Relaxed structures: Sn4CGe3

Shear strain was applied to Sn4CGe3 between [0001] and [1-100]. The strain is the decrease of the right angle between them, in hundredths of a radian. Indices refer to the conventional cell of the ordered crystal (P3m1). Only the atoms relaxed in the strained cells.

Sn4CGe3 (P3m1), relaxed in HISS:
{"group": "P3m1", "cell": {"a": 4.08, "c": 13.748}, "sites": [["C", "1b", "1/3", "2/3", 0.7225], ["Ge", "1b", "1/3", "2/3", 0.2199], ["Ge", "1c", "2/3", "1/3", 0.2774], ["Ge", "1c", "2/3", "1/3", 0.9563], ["Sn", "1b", "1/3", "2/3", 0.0275], ["Sn", "1b", "1/3", "2/3", 0.5641], ["Sn", "1c", "2/3", "1/3", 0.4679], ["Sn", "1c", "2/3", "1/3", 0.7642]]}

Sn4CGe3 (P3m1), +1.8% shear strain between [0001] and [1-100], relaxed in r2SCAN:
{"group": "Cm", "cell": {"a": 7.119, "b": 4.11, "c": 13.898, "beta": 91.03}, "sites": [["C", "2a", 0.165, 0.5, 0.7236], ["Ge", "2a", 0.1663, 0.5, 0.2196], ["Ge", "2a", 0.3319, 0, 0.9564], ["Ge", "2a", 0.3342, 0, 0.2761], ["Sn", "2a", 0.1673, 0.5, 0.0275], ["Sn", "2a", 0.1693, 0.5, 0.5656], ["Sn", "2a", 0.3322, 0, 0.7648], ["Sn", "2a", 0.3338, 0, 0.4664]]}

Sn4CGe3 (P3m1), +1.8% shear strain between [0001] and [1-100], relaxed in PBEsol:
{"group": "Cm", "cell": {"a": 7.068, "b": 4.081, "c": 13.915, "beta": 91.03}, "sites": [["C", "2a", 0.1659, 0.5, 0.7249], ["Ge", "2a", 0.167, 0.5, 0.2189], ["Ge", "2a", 0.3324, 0, 0.9554], ["Ge", "2a", 0.3351, 0, 0.2754], ["Sn", "2a", 0.167, 0.5, 0.5679], ["Sn", "2a", 0.1679, 0.5, 0.0278], ["Sn", "2a", 0.3311, 0, 0.4652], ["Sn", "2a", 0.3335, 0, 0.7645]]}

Sn4CGe3 (P3m1), +1.8% shear strain between [0001] and [1-100], relaxed in HISS:
{"group": "Cm", "cell": {"a": 7.069, "b": 4.081, "c": 13.751, "beta": 91.03}, "sites": [["C", "2a", 0.166, 0.5, 0.7225], ["Ge", "2a", 0.1664, 0.5, 0.2199], ["Ge", "2a", 0.3324, 0, 0.9563], ["Ge", "2a", 0.3343, 0, 0.2774], ["Sn", "2a", 0.1677, 0.5, 0.0275], ["Sn", "2a", 0.1678, 0.5, 0.5641], ["Sn", "2a", 0.3323, 0, 0.4679], ["Sn", "2a", 0.3331, 0, 0.7642]]}

Sn4CGe3 (P3m1), +1.8% shear strain between [0001] and [1-100], relaxed in HSE06:
{"group": "Cm", "cell": {"a": 7.118, "b": 4.109, "c": 13.846, "beta": 91.03}, "sites": [["C", "2a", 0.1657, 0.5, 0.7228], ["Ge", "2a", 0.1664, 0.5, 0.22], ["Ge", "2a", 0.3322, 0, 0.9562], ["Ge", "2a", 0.3343, 0, 0.2773], ["Sn", "2a", 0.1674, 0.5, 0.0275], ["Sn", "2a", 0.1683, 0.5, 0.5643], ["Sn", "2a", 0.3328, 0, 0.7639], ["Sn", "2a", 0.3329, 0, 0.4679]]}

Sn4CGe3 (P3m1), +3.6% shear strain between [0001] and [1-100], relaxed in r2SCAN:
{"group": "Cm", "cell": {"a": 7.12, "b": 4.11, "c": 13.9, "beta": 92.06}, "sites": [["C", "2a", 0.1635, 0.5, 0.7236], ["Ge", "2a", 0.1657, 0.5, 0.2195], ["Ge", "2a", 0.3302, 0, 0.9563], ["Ge", "2a", 0.3349, 0, 0.2761], ["Sn", "2a", 0.1676, 0.5, 0.0275], ["Sn", "2a", 0.1722, 0.5, 0.5658], ["Sn", "2a", 0.3312, 0, 0.7647], ["Sn", "2a", 0.3347, 0, 0.4664]]}

Sn4CGe3 (P3m1), +3.6% shear strain between [0001] and [1-100], relaxed in PBEsol:
{"group": "Cm", "cell": {"a": 7.069, "b": 4.081, "c": 13.917, "beta": 92.06}, "sites": [["C", "2a", 0.166, 0.5, 0.7249], ["Ge", "2a", 0.1682, 0.5, 0.2189], ["Ge", "2a", 0.3317, 0, 0.9554], ["Ge", "2a", 0.3377, 0, 0.2754], ["Sn", "2a", 0.1657, 0.5, 0.5679], ["Sn", "2a", 0.1693, 0.5, 0.0278], ["Sn", "2a", 0.3271, 0, 0.4651], ["Sn", "2a", 0.3343, 0, 0.7646]]}

Sn4CGe3 (P3m1), +3.6% shear strain between [0001] and [1-100], relaxed in HISS:
{"group": "Cm", "cell": {"a": 7.07, "b": 4.081, "c": 13.753, "beta": 92.06}, "sites": [["C", "2a", 0.1662, 0.5, 0.7226], ["Ge", "2a", 0.1668, 0.5, 0.2199], ["Ge", "2a", 0.3308, 0, 0.9563], ["Ge", "2a", 0.3359, 0, 0.2774], ["Sn", "2a", 0.168, 0.5, 0.0275], ["Sn", "2a", 0.1681, 0.5, 0.5642], ["Sn", "2a", 0.3305, 0, 0.4679], ["Sn", "2a", 0.3336, 0, 0.7643]]}

Sn4CGe3 (P3m1), +3.6% shear strain between [0001] and [1-100], relaxed in HSE06:
{"group": "Cm", "cell": {"a": 7.119, "b": 4.109, "c": 13.847, "beta": 92.06}, "sites": [["C", "2a", 0.1655, 0.5, 0.7229], ["Ge", "2a", 0.1665, 0.5, 0.22], ["Ge", "2a", 0.331, 0, 0.9562], ["Ge", "2a", 0.3356, 0, 0.2773], ["Sn", "2a", 0.1682, 0.5, 0.0275], ["Sn", "2a", 0.1689, 0.5, 0.5644], ["Sn", "2a", 0.3313, 0, 0.4678], ["Sn", "2a", 0.333, 0, 0.7639]]}

Sn4CGe3 (P3m1), +5.4% shear strain between [0001] and [1-100], relaxed in r2SCAN:
{"group": "Cm", "cell": {"a": 7.121, "b": 4.11, "c": 13.903, "beta": 93.09}, "sites": [["C", "2a", 0.1638, 0.5, 0.7236], ["Ge", "2a", 0.166, 0.5, 0.2195], ["Ge", "2a", 0.3289, 0, 0.9563], ["Ge", "2a", 0.3364, 0, 0.2761], ["Sn", "2a", 0.1683, 0.5, 0.0275], ["Sn", "2a", 0.1724, 0.5, 0.566], ["Sn", "2a", 0.3318, 0, 0.7647], ["Sn", "2a", 0.3324, 0, 0.4663]]}

Sn4CGe3 (P3m1), +5.4% shear strain between [0001] and [1-100], relaxed in PBEsol:
{"group": "Cm", "cell": {"a": 7.071, "b": 4.081, "c": 13.92, "beta": 93.09}, "sites": [["C", "2a", 0.1664, 0.5, 0.7249], ["Ge", "2a", 0.1696, 0.5, 0.2189], ["Ge", "2a", 0.331, 0, 0.9554], ["Ge", "2a", 0.3405, 0, 0.2755], ["Sn", "2a", 0.1638, 0.5, 0.5679], ["Sn", "2a", 0.1708, 0.5, 0.0279], ["Sn", "2a", 0.3226, 0, 0.4648], ["Sn", "2a", 0.3353, 0, 0.7647]]}

Sn4CGe3 (P3m1), +5.4% shear strain between [0001] and [1-100], relaxed in HISS:
{"group": "Cm", "cell": {"a": 7.071, "b": 4.081, "c": 13.756, "beta": 93.09}, "sites": [["C", "2a", 0.1663, 0.5, 0.7226], ["Ge", "2a", 0.1668, 0.5, 0.2199], ["Ge", "2a", 0.3297, 0, 0.9563], ["Ge", "2a", 0.337, 0, 0.2775], ["Sn", "2a", 0.1688, 0.5, 0.0275], ["Sn", "2a", 0.1688, 0.5, 0.5642], ["Sn", "2a", 0.3289, 0, 0.4678], ["Sn", "2a", 0.3338, 0, 0.7643]]}

Sn4CGe3 (P3m1), +5.4% shear strain between [0001] and [1-100], relaxed in HSE06:
{"group": "Cm", "cell": {"a": 7.12, "b": 4.109, "c": 13.85, "beta": 93.09}, "sites": [["C", "2a", 0.1658, 0.5, 0.7229], ["Ge", "2a", 0.1667, 0.5, 0.2199], ["Ge", "2a", 0.3298, 0, 0.9561], ["Ge", "2a", 0.337, 0, 0.2773], ["Sn", "2a", 0.1689, 0.5, 0.0275], ["Sn", "2a", 0.1692, 0.5, 0.5645], ["Sn", "2a", 0.3292, 0, 0.4677], ["Sn", "2a", 0.3334, 0, 0.7639]]}
